Computed properties of Mo2Pt2SSe4Te3 (Pm)

This crystal was built from Mo4SSe4Te3 (Pm; itself made from MoTe2 by substitution) by replacing 50% of the Mo by Pt in an ordered pattern.

VASP relaxed the cell in rev-vdW-DF2, with PBE PAW potentials (S, Se, Mo_sv, Te, Pt), a 450 eV cutoff, Gaussian smearing of 0.1 eV.

Computing times, on virtual CPUs of a shared server
Method | k-points | One run
rev-vdW-DF2 (VASP) | 5×9×2 | not given
r2SCAN (GPAW) | 5×9×2 | 4.3 min on 8 CPUs
HSE06 (VASP) | 3×5×1 | not given
One run is the wall time to compute the 12-atom cell from scratch, at fixed geometry with those k-points, plus any analysis of its bands, orbitals and charges, which differs between methods.

An atom moved by 1.0 Å as the cell relaxed, so its bonds may not be those that it was built with. The density of states is a broadened average over interpolated bands, and can be 20% or more from the value at the Fermi level itself. The formation energy's elemental references include the S8 molecule.

Formation energy (eV/atom): rev-vdW-DF2 gives −0.243
Volume per atom (Å³): rev-vdW-DF2 gives 22.64
Density of states within 0.4 eV of E_F (states/eV per atom): rev-vdW-DF2 gives 0.49

It has no band gap in rev-vdW-DF2.

data_Mo2Pt2SSe4Te3
_symmetry_space_group_name_H-M 'Pm'
_symmetry_Int_Tables_number 6
_cell_length_a 6.06
_cell_length_b 3.533
_cell_length_c 12.755
_cell_angle_alpha 90
_cell_angle_beta 95.69
_cell_angle_gamma 90
loop_
_atom_site_label
_atom_site_fract_x
_atom_site_fract_y
_atom_site_fract_z
S1 0.194 0 0.6466
Se1 0.2681 0.5 0.4068
Se2 0.3595 0 0.8946
Se3 0.7315 0 0.3692
Se4 0.818 0.5 0.8336
Mo1 0.3471 0 0.2685
Pt1 0.2107 0.5 0.77
Pt2 0.9364 0.5 0.2663
Mo2 0.566 0 0.7261
Te1 0.2086 0.5 0.1108
Te2 0.6831 0.5 0.5795
Te3 0.6772 0 0.1282